Relaxed structures: La4CoBi2

In La4CoBi2, a fraction x of the Bi atoms was replaced by Sb. Every composition used one cell of 7 atoms with 2 of these sites, and the atoms and the lattice relaxed.

La4CoBi2 (Cmmm), relaxed in PBEsol (our DFT code):
{"group": "Cmmm", "cell": {"a": 5.137, "b": 16.573, "c": 4.827}, "sites": [["Bi", "4j", 0, 0.1518, 0.5], ["Co", "2b", 0, 0.5, 0], ["La", "2a", 0, 0, 0], ["La", "2c", 0, 0.5, 0.5], ["La", "4i", 0, 0.3244, 0]]}

La4CoBi2 (Cmmm), relaxed in AM05 (VASP):
{"group": "Cmmm", "cell": {"a": 5.138, "b": 16.621, "c": 4.834}, "sites": [["Bi", "4j", 0, 0.1518, 0.5], ["Co", "2b", 0, 0.5, 0], ["La", "2a", 0, 0, 0], ["La", "2c", 0, 0.5, 0.5], ["La", "4i", 0, 0.325, 0]]}

La4CoBi2 (Cmmm), relaxed in HISS+SOC (our DFT code):
{"group": "Cmmm", "cell": {"a": 5.191, "b": 17.169, "c": 4.835}, "sites": [["Bi", "4j", 0, 0.1501, 0.5], ["Co", "2b", 0, 0.5, 0], ["La", "2a", 0, 0, 0], ["La", "2c", 0, 0.5, 0.5], ["La", "4i", 0, 0.3279, 0]]}

La4CoBi2 (Cmmm), relaxed in vdW-DF-cx (SIESTA):
{"group": "Cmmm", "cell": {"a": 5.153, "b": 16.699, "c": 4.836}, "sites": [["Bi", "4j", 0, 0.1515, 0.5], ["Co", "2b", 0, 0.5, 0], ["La", "2a", 0, 0, 0], ["La", "2c", 0, 0.5, 0.5], ["La", "4i", 0, 0.3254, 0]]}

La4CoBiSb (Amm2), relaxed in AM05 (VASP):
{"group": "Amm2", "cell": {"a": 4.8, "b": 5.116, "c": 16.484}, "sites": [["Bi", "2b", 0.5, 0, 0.8483], ["Co", "2a", 0, 0, 0.4995], ["La", "2a", 0, 0, 0.0017], ["La", "2a", 0, 0, 0.3229], ["La", "2a", 0, 0, 0.6751], ["La", "2b", 0.5, 0, 0.5021], ["Sb", "2b", 0.5, 0, 0.1505]]}

La4CoBiSb (Amm2), relaxed in BEEF-vdW (VASP):
{"group": "Amm2", "cell": {"a": 4.912, "b": 5.25, "c": 16.796}, "sites": [["Bi", "2b", 0.5, 0, 0.8486], ["Co", "2a", 0, 0, 0.4996], ["La", "2a", 0, 0, 0.0017], ["La", "2a", 0, 0, 0.3239], ["La", "2a", 0, 0, 0.6745], ["La", "2b", 0.5, 0, 0.5021], ["Sb", "2b", 0.5, 0, 0.1496]]}

La4CoBiSb (Amm2), relaxed in HSE06 (our DFT code):
{"group": "Amm2", "cell": {"a": 4.813, "b": 5.185, "c": 16.891}, "sites": [["Bi", "2b", 0.5, 0, 0.8491], ["Co", "2a", 0, 0, 0.4997], ["La", "2a", 0, 0, 0.0013], ["La", "2a", 0, 0, 0.3253], ["La", "2a", 0, 0, 0.6732], ["La", "2b", 0.5, 0, 0.502], ["Sb", "2b", 0.5, 0, 0.1494]]}

La4CoBiSb (Amm2), relaxed in HISS+SOC (our DFT code):
{"group": "Amm2", "cell": {"a": 4.799, "b": 5.179, "c": 17.007}, "sites": [["Bi", "2b", 0.5, 0, 0.8498], ["Co", "2a", 0, 0, 0.4996], ["La", "2a", 0, 0, 0.0012], ["La", "2a", 0, 0, 0.3257], ["La", "2a", 0, 0, 0.6725], ["La", "2b", 0.5, 0, 0.5022], ["Sb", "2b", 0.5, 0, 0.149]]}

La4CoBiSb (Amm2), relaxed in vdW-DF-cx (SIESTA):
{"group": "Amm2", "cell": {"a": 4.807, "b": 5.131, "c": 16.589}, "sites": [["Bi", "2b", 0.5, 0, 0.8486], ["Co", "2a", 0, 0, 0.499], ["La", "2a", 0, 0, 0.0016], ["La", "2a", 0, 0, 0.3238], ["La", "2a", 0, 0, 0.6746], ["La", "2b", 0.5, 0, 0.5019], ["Sb", "2b", 0.5, 0, 0.1505]]}

La4CoSb2 (Cmmm), relaxed in BEEF-vdW (VASP):
{"group": "Cmmm", "cell": {"a": 5.224, "b": 16.662, "c": 4.876}, "sites": [["Co", "2b", 0, 0.5, 0], ["La", "2a", 0, 0, 0], ["La", "2c", 0, 0.5, 0.5], ["La", "4i", 0, 0.3238, 0], ["Sb", "4j", 0, 0.1498, 0.5]]}

La4CoSb2 (Cmmm), relaxed in r2SCAN (our DFT code):
{"group": "Cmmm", "cell": {"a": 5.171, "b": 16.815, "c": 4.809}, "sites": [["Co", "2b", 0, 0.5, 0], ["La", "2a", 0, 0, 0], ["La", "2c", 0, 0.5, 0.5], ["La", "4i", 0, 0.325, 0], ["Sb", "4j", 0, 0.1492, 0.5]]}

La4CoSb2 (Cmmm), relaxed in HSE06 (our DFT code):
{"group": "Cmmm", "cell": {"a": 5.169, "b": 16.754, "c": 4.782}, "sites": [["Co", "2b", 0, 0.5, 0], ["La", "2a", 0, 0, 0], ["La", "2c", 0, 0.5, 0.5], ["La", "4i", 0, 0.325, 0], ["Sb", "4j", 0, 0.1495, 0.5]]}

La4CoSb2 (Cmmm), relaxed in HISS+SOC (our DFT code):
{"group": "Cmmm", "cell": {"a": 5.166, "b": 16.859, "c": 4.767}, "sites": [["Co", "2b", 0, 0.5, 0], ["La", "2a", 0, 0, 0], ["La", "2c", 0, 0.5, 0.5], ["La", "4i", 0, 0.3255, 0], ["Sb", "4j", 0, 0.1491, 0.5]]}

La4CoSb2 (Cmmm), relaxed in vdW-DF-cx (SIESTA):
{"group": "Cmmm", "cell": {"a": 5.115, "b": 16.464, "c": 4.778}, "sites": [["Co", "2b", 0, 0.5, 0], ["La", "2a", 0, 0, 0], ["La", "2c", 0, 0.5, 0.5], ["La", "4i", 0, 0.3235, 0], ["Sb", "4j", 0, 0.1505, 0.5]]}
